Crystal record: GeC2O4 (C2/c)

GeC2O4 was derived from SnC2O4 (C2/c) by replacing Sn by Ge.

How was it computed?
r2SCAN+rVV10: meta-GGA DFT (our DFT code), gave the structure
HSE06: hybrid DFT (VASP), at the r2SCAN+rVV10 geometry
rVV10: plane-wave DFT (our DFT code), relaxed for itself

Computing times, on virtual CPUs of a shared Intel Xeon server
Method | k-points | One run
r2SCAN+rVV10 (our DFT code) | 5×5×4 | 1.7 min on 1 CPU
r2SCAN+rVV10 (VASP) | 5×5×4 | not given
rVV10 (our DFT code) | 5×5×4 | 62 s on 1 CPU
mBJ (VASP) | 5×5×4 | not given
HLE17 (VASP) | 5×5×4 | not given
HSE06 (VASP) | 3×3×2 | not given
One run is the wall time to compute the 14-atom cell from scratch, at fixed geometry with those k-points, plus any analysis of its bands, orbitals and charges, which differs between methods.

The formation energy's elemental references include diamond-cubic C.

What does the calculation predict?
Property | Method and value
Band gap (eV) | r2SCAN+rVV10 gives 2.99, HSE06 gives 4.05, rVV10 gives 2.63
Formation energy (eV/atom) | r2SCAN+rVV10 gives −1.177, rVV10 gives −1.233
Volume per atom (Å³) | r2SCAN+rVV10 gives 12.79, rVV10 gives 12.97
Bulk modulus (GPa) | rVV10 gives 17
Harmonic-mean hole mass (m_e) | rVV10 gives 1.51
Shear modulus (GPa) | rVV10 gives 9

In r2SCAN+rVV10 the gap is direct; the conduction edge is mainly C p and O p.

What is known of its stability?
At 0 K, r2SCAN+rVV10 finds no imaginary vibration at the zone centre.

Where are the atoms?
The crystal is monoclinic (C2/c). Its primitive cell in fractional coordinates:
a, b, c = 5.757, 5.757, 8.308 Å; α, β, γ = 121.62°, 121.62°, 53.4°
C 0.8971 0.4995 0.5314
C 0.1029 0.5005 0.4686
C 0.5005 0.1029 0.9686
C 0.4995 0.8971 0.0314
O 0.8602 0.2603 0.4468
O 0.1398 0.7397 0.5532
O 0.7397 0.1398 0.0532
O 0.2603 0.8602 0.9468
O 0.782 0.7295 0.6589
O 0.218 0.2705 0.3411
O 0.2705 0.218 0.8411
O 0.7295 0.782 0.1589
Ge 0.9192 0.0808 0.75
Ge 0.0808 0.9192 0.25

Ge has 4 O at 1.99 to 2.23 Å.